Bi2TaNbO8 (C2)

Bi2TaNbO8 was built from BiNbO4 (C2/c) by replacing 50% of the Nb by Ta in an ordered pattern.

How was it computed?
We optimised the atoms and lattice with plane-wave r2SCAN in our DFT code, keeping the symmetry. We then ran the hybrid HSE06 (our DFT code) on the result. For comparison we relaxed it with PBEsol (our DFT code).

Computing times, on virtual CPUs of a shared AMD EPYC server
Method | k-points | One run
r2SCAN (our DFT code) | 5×5×6 | 86 s on 1 CPU
PBEsol (our DFT code) | 5×5×6 | 65 s on 1 CPU
r2SCAN+D3(BJ) (our DFT code) | 5×5×6 | 62 s on 1 CPU
HSE06 (our DFT code) | 3×3×4 | 82 s on 1 CPU
DSH+SOC (our DFT code) | 3×3×4 | 5.1 min on 4 CPUs
HSE06+BSE (VASP) | 6×6×7 | not given
One run is the wall time to compute the 12-atom cell from scratch, at fixed geometry with those k-points, plus any analysis of its bands, orbitals and charges, which differs between methods. One run of DSH+SOC (our DFT code) leaves out the run for its permittivity. The time of a method with +BSE in its name includes its semilocal bands and screening, but not the run whose gap it borrows.

Spin-orbit coupling is left out of the properties listed below, though the crystal holds Bi. A static permittivity above about 25 can be sensitive to the pseudopotential for Ta. Programs then differ by 10 to 40%, and two that agree can share an error.

Where are the atoms?
The crystal is monoclinic (C2). Its primitive cell in POSCAR format:
Bi2TaNbO8
1.0
-6.6442 0.0003 0.0323
2.8248 -6.0138 0.0323
1.7185 2.7057 3.9203
O Ta Nb Bi
8 1 1 2
Direct
0.8576 0.4425 0.6579
0.1421 0.5582 0.3416
0.5575 0.1424 0.8421
0.4418 0.8579 0.1584
0.7522 0.6895 0.2046
0.2401 0.3054 0.7921
0.3105 0.2478 0.2954
0.6946 0.7599 0.7079
0.4064 0.5936 0.25
0.5954 0.4046 0.75
0.861 0.139 0.25
0.1408 0.8592 0.75

What does the calculation predict?
Band gap (eV): r2SCAN gives 3.07, HSE06 gives 3.85, PBEsol gives 2.67
Formation energy (eV/atom): r2SCAN gives −2.334, PBEsol gives −2.219
Volume per atom (Å³): r2SCAN gives 13.15, PBEsol gives 13.01
Mean static permittivity: r2SCAN gives 59.1, PBEsol gives 48.3
Bulk modulus (GPa): PBEsol gives 149

In r2SCAN the gap is indirect; the valence edge is mainly O p and Bi s. Excitons were added by the Bethe-Salpeter equation (HSE06+BSE, in VASP), on PBEsol bands moved rigidly to the gap of HSE06. The equation's k-mesh and limited bands can put its refractive index 5% off, or 10% near the absorption edge. HSE06's gap is often 1 to 3 eV too narrow in a wide-gap crystal, and about 1 eV in a thin film, which puts the excitons too low by as much, and an index up to 15% too high. In HSE06+BSE, the mean refractive index at 589 nm is 2.67.

What is known of its stability?
At 0 K, r2SCAN finds no imaginary vibration at the zone centre.